Relaxed structures: ZrTa3C4

One point defect at a time was put into ZrTa3C4: Zr vacancy; O interstitial. The perfect cell has 32 atoms. Its lattice was held, and the atoms relaxed.

ZrTa3C4 (R-3m), relaxed in r2SCAN (VASP):
{"group": "R-3m", "cell": {"a": 3.196, "c": 31.385}, "sites": [["C", "6c", 0, 0, 0.1217], ["C", "6c", 0, 0, 0.3741], ["Ta", "3a", 0, 0, 0], ["Ta", "6c", 0, 0, 0.2518], ["Zr", "3b", 0, 0, 0.5]]}

A neutral Zr vacancy in ZrTa3C4 (R-3m), 32-atom cell, relaxed in r2SCAN (VASP):
{"group": "R-3m", "cell": {"a": 6.392, "c": 31.385}, "sites": [["C", "6c", 0, 0, 0.1259], ["C", "6c", 0, 0, 0.3779], ["C", "18h", 0.0017, 0.5009, 0.1261], ["C", "18h", 0.006, 0.503, 0.38], ["Ta", "3b", 0, 0, 0.5], ["Ta", "6c", 0, 0, 0.2472], ["Ta", "9d", 0, 0.5, 0.5], ["Ta", "18h", 0.0069, 0.5035, 0.7497], ["Zr", "9e", 0, 0.5, 0]]}

A neutral Zr vacancy in ZrTa3C4 (R-3m), 32-atom cell, relaxed in PBEsol (VASP):
{"group": "R-3m", "cell": {"a": 6.352, "c": 31.196}, "sites": [["C", "6c", 0, 0, 0.1222], ["C", "6c", 0, 0, 0.3741], ["C", "18h", 0.0015, 0.5007, 0.6259], ["C", "18h", 0.0048, 0.5024, 0.8795], ["Ta", "3a", 0, 0, 0], ["Ta", "6c", 0, 0, 0.2527], ["Ta", "9e", 0, 0.5, 0], ["Ta", "18h", 0.0059, 0.503, 0.2499], ["Zr", "9d", 0, 0.5, 0.5]]}

A neutral O interstitial in ZrTa3C4 (R-3m), 32-atom cell, relaxed in r2SCAN (VASP):
{"group": "R3m", "cell": {"a": 6.392, "c": 31.385}, "sites": [["C", "3a", 0, 0, 0.122], ["C", "3a", 0, 0, 0.3728], ["C", "3a", 0, 0, 0.6261], ["C", "3a", 0, 0, 0.8846], ["C", "9b", 0.0025, 0.5013, 0.8786], ["C", "9b", 0.0036, 0.5018, 0.3735], ["C", "9b", 0.0348, 0.5174, 0.1188], ["C", "9b", 0.1667, 0.3334, 0.9598], ["O", "3a", 0, 0, 0.8108], ["Ta", "3a", 0, 0, 0.253], ["Ta", "3a", 0, 0, 0.7472], ["Ta", "3a", 0, 0, 0.9991], ["Ta", "9b", 0.1668, 0.3335, 0.3329], ["Ta", "9b", 0.1675, 0.3351, 0.5856], ["Ta", "9b", 0.1686, 0.3371, 0.0817], ["Zr", "3a", 0, 0, 0.5], ["Zr", "9b", 0.1695, 0.339, 0.8344]]}

A neutral O interstitial in ZrTa3C4 (R-3m), 32-atom cell, relaxed in PBEsol (VASP):
{"group": "R3m", "cell": {"a": 6.352, "c": 31.196}, "sites": [["C", "3a", 0, 0, 0.126], ["C", "3a", 0, 0, 0.3839], ["C", "3a", 0, 0, 0.6221], ["C", "3a", 0, 0, 0.873], ["C", "9b", 0.0021, 0.5011, 0.3786], ["C", "9b", 0.0026, 0.5013, 0.8735], ["C", "9b", 0.0336, 0.5168, 0.6192], ["C", "9b", 0.1668, 0.3335, 0.4597], ["O", "3a", 0, 0, 0.3103], ["Ta", "3a", 0, 0, 0.2466], ["Ta", "3a", 0, 0, 0.4993], ["Ta", "3a", 0, 0, 0.7529], ["Ta", "9b", 0.0003, 0.5002, 0.4995], ["Ta", "9b", 0.1673, 0.3347, 0.0856], ["Ta", "9b", 0.1679, 0.3359, 0.5817], ["Zr", "3a", 0, 0, 0.0002], ["Zr", "9b", 0.1698, 0.3395, 0.3345]]}
